Relaxed structures: Fe3Ni5

Hydrostatic pressure was applied to Fe3Ni5. The atoms and the lattice relaxed at each pressure.

Fe3Ni5 (P4/mmm), spin-polarized, relaxed in r2SCAN (VASP):
{"group": "P4/mmm", "cell": {"a": 2.5, "c": 14.053}, "sites": [["Fe", "1b", 0, 0, 0.5], ["Fe", "2h", 0.5, 0.5, 0.126], ["Ni", "1a", 0, 0, 0], ["Ni", "2g", 0, 0, 0.2521], ["Ni", "2h", 0.5, 0.5, 0.3745]]}

Fe3Ni5 (P4/mmm), at 3 GPa, spin-polarized, relaxed in r2SCAN (VASP):
{"group": "P4/mmm", "cell": {"a": 2.488, "c": 13.988}, "sites": [["Fe", "1b", 0, 0, 0.5], ["Fe", "2h", 0.5, 0.5, 0.126], ["Ni", "1a", 0, 0, 0], ["Ni", "2g", 0, 0, 0.2522], ["Ni", "2h", 0.5, 0.5, 0.3746]]}

Fe3Ni5 (P4/mmm), at 3 GPa, spin-polarized, relaxed in PBEsol (VASP):
{"group": "P4/mmm", "cell": {"a": 2.457, "c": 13.926}, "sites": [["Fe", "1b", 0, 0, 0.5], ["Fe", "2h", 0.5, 0.5, 0.1259], ["Ni", "1a", 0, 0, 0], ["Ni", "2g", 0, 0, 0.2507], ["Ni", "2h", 0.5, 0.5, 0.3757]]}

Fe3Ni5 (P4/mmm), at 6 GPa, spin-polarized, relaxed in r2SCAN (VASP):
{"group": "P4/mmm", "cell": {"a": 2.477, "c": 13.928}, "sites": [["Fe", "1b", 0, 0, 0.5], ["Fe", "2h", 0.5, 0.5, 0.126], ["Ni", "1a", 0, 0, 0], ["Ni", "2g", 0, 0, 0.2522], ["Ni", "2h", 0.5, 0.5, 0.3746]]}

Fe3Ni5 (P4/mmm), at 6 GPa, spin-polarized, relaxed in PBEsol (VASP):
{"group": "P4/mmm", "cell": {"a": 2.445, "c": 13.879}, "sites": [["Fe", "1b", 0, 0, 0.5], ["Fe", "2h", 0.5, 0.5, 0.1259], ["Ni", "1a", 0, 0, 0], ["Ni", "2g", 0, 0, 0.2506], ["Ni", "2h", 0.5, 0.5, 0.3757]]}

Fe3Ni5 (P4/mmm), at 9 GPa, spin-polarized, relaxed in r2SCAN (VASP):
{"group": "P4/mmm", "cell": {"a": 2.466, "c": 13.873}, "sites": [["Fe", "1b", 0, 0, 0.5], ["Fe", "2h", 0.5, 0.5, 0.126], ["Ni", "1a", 0, 0, 0], ["Ni", "2g", 0, 0, 0.2522], ["Ni", "2h", 0.5, 0.5, 0.3746]]}

Fe3Ni5 (P4/mmm), at 9 GPa, spin-polarized, relaxed in PBEsol (VASP):
{"group": "P4/mmm", "cell": {"a": 2.433, "c": 13.84}, "sites": [["Fe", "1b", 0, 0, 0.5], ["Fe", "2h", 0.5, 0.5, 0.1259], ["Ni", "1a", 0, 0, 0], ["Ni", "2g", 0, 0, 0.2506], ["Ni", "2h", 0.5, 0.5, 0.3756]]}
